Relaxed structures: ZrTiSe4

In ZrTiSe4, a fraction x of the Se atoms was replaced by S. Every composition used one cell of 12 atoms with 8 of these sites, and the atoms and the lattice relaxed.

Zr2Ti2Se5S3 (Cm), relaxed in rev-vdW-DF2 (Quantum ESPRESSO):
{"group": "Cm", "cell": {"a": 12.005, "b": 7.217, "c": 8.607, "beta": 133.48}, "sites": [["S", "2a", 0.227, 0, 0.1858], ["S", "2a", 0.2763, 0, 0.813], ["S", "2a", 0.2818, 0.5, 0.8221], ["Se", "2a", 0.2038, 0.5, 0.1747], ["Se", "4b", 0.0532, 0.2496, 0.3439], ["Se", "4b", 0.4483, 0.2506, 0.6574], ["Ti", "2a", 0.0048, 0, 0.5127], ["Ti", "2a", 0.4978, 0, 0.4911], ["Zr", "4b", 0.2527, 0.2513, 0.999]]}

ZrTiSe2S2 (P2/m), relaxed in r2SCAN+D3(BJ) (VASP):
{"group": "P2/m", "cell": {"a": 5.958, "b": 3.611, "c": 6.247, "beta": 91.39}, "sites": [["S", "2n", 0.2357, 0.5, 0.1852], ["Se", "2m", 0.261, 0, 0.6594], ["Ti", "1f", 0, 0.5, 0.5], ["Zr", "1a", 0, 0, 0]]}

ZrTiSe2S2 (P2/m), relaxed in rev-vdW-DF2 (Quantum ESPRESSO):
{"group": "P2/m", "cell": {"a": 5.948, "b": 3.594, "c": 6.223, "beta": 91.32}, "sites": [["S", "2n", 0.2395, 0.5, 0.1851], ["Se", "2m", 0.2655, 0, 0.6595], ["Ti", "1f", 0, 0.5, 0.5], ["Zr", "1a", 0, 0, 0]]}

Zr2Ti2SeS7 (Cm), relaxed in r2SCAN+D3(BJ) (VASP):
{"group": "Cm", "cell": {"a": 11.624, "b": 7.12, "c": 8.472, "beta": 133.29}, "sites": [["S", "2a", 0.2048, 0, 0.6534], ["S", "2a", 0.2063, 0.5, 0.6527], ["S", "2a", 0.2922, 0, 0.3461], ["S", "4b", 0.0329, 0.2506, 0.8206], ["S", "4b", 0.4662, 0.2498, 0.181], ["Se", "2a", 0.3057, 0.5, 0.3447], ["Ti", "4b", 0.2489, 0.2477, 0.5014], ["Zr", "2a", 0.0001, 0, 0.9999], ["Zr", "2a", 0.4949, 0, 0.9971]]}

Zr2Ti2SeS7 (Cm), relaxed in rev-vdW-DF2 (Quantum ESPRESSO):
{"group": "Cm", "cell": {"a": 11.603, "b": 7.096, "c": 8.45, "beta": 133.35}, "sites": [["S", "2a", 0.2031, 0, 0.6534], ["S", "2a", 0.2046, 0.5, 0.6526], ["S", "2a", 0.2938, 0, 0.3462], ["S", "4b", 0.0347, 0.2506, 0.8207], ["S", "4b", 0.4644, 0.2498, 0.181], ["Se", "2a", 0.308, 0.5, 0.3448], ["Ti", "4b", 0.2486, 0.2475, 0.5014], ["Zr", "2a", 0.0003, 0, 0.9997], ["Zr", "2a", 0.4949, 0, 0.9972]]}

ZrTiS4 (P2/m), relaxed in rev-vdW-DF2 (Quantum ESPRESSO):
{"group": "P2/m", "cell": {"a": 5.741, "b": 3.531, "c": 6.12, "beta": 90.11}, "sites": [["S", "2m", 0.2466, 0, 0.3467], ["S", "2n", 0.2547, 0.5, 0.8202], ["Ti", "1f", 0, 0.5, 0.5], ["Zr", "1a", 0, 0, 0]]}
